Crystal record: Ag5In4 (P-1)

The starting structure is a calculated one from the Alexandria database (agm005536809).

Structure relaxed by r2SCAN in our DFT code. Relaxed separately: PBEsol (our DFT code) and r2SCAN+D3(BJ) (our DFT code).

Computing times, on virtual CPUs of a shared AMD EPYC server
Method | k-points | One run
r2SCAN (our DFT code) | 9×7×4 | 92 s on 2 CPUs
r2SCAN (VASP) | 9×7×4 | not given
PBEsol (our DFT code) | 9×7×4 | 91 s on 1 CPU
r2SCAN+D3(BJ) (our DFT code) | 9×7×4 | 50 s on 2 CPUs
HSE06 (our DFT code) | 9×7×4 | 4.4 min on 8 CPUs
One run is the wall time to compute the 9-atom cell from scratch, at fixed geometry with those k-points, plus any analysis of its bands, orbitals and charges, which differs between methods.

The density of states is a broadened average over interpolated bands, and can be 20% or more from the value at the Fermi level itself.

data_Ag5In4
_symmetry_space_group_name_H-M 'P-1'
_symmetry_Int_Tables_number 2
_cell_length_a 4.292
_cell_length_b 5.047
_cell_length_c 9.366
_cell_angle_alpha 94.63
_cell_angle_beta 100.14
_cell_angle_gamma 113.21
loop_
_atom_site_label
_atom_site_fract_x
_atom_site_fract_y
_atom_site_fract_z
Ag1 0 0 0
Ag2 0.4261 0.1059 0.767
Ag3 0.1244 0.7828 0.449
In1 0.3273 0.3251 0.3382
In2 0.7781 0.445 0.113

Formation energy (eV/atom): r2SCAN gives −0.002, PBEsol gives −0.012, r2SCAN+D3(BJ) gives −0.006
Volume per atom (Å³): r2SCAN gives 20.11, PBEsol gives 19.37, r2SCAN+D3(BJ) gives 19.56
Bulk modulus (GPa): PBEsol gives 74
Density of states at E_F (states/eV per atom): r2SCAN gives 0.31, PBEsol gives 0.32, r2SCAN+D3(BJ) gives 0.31
Highest phonon at Γ (cm⁻¹): PBEsol gives 150

It has no band gap in r2SCAN. It has none in HSE06 either.

At 0 K, PBEsol finds no imaginary vibration at the zone centre. The machine-learned potential PET-OMAD-S relaxes the crystal into a higher symmetry, or very nearly so.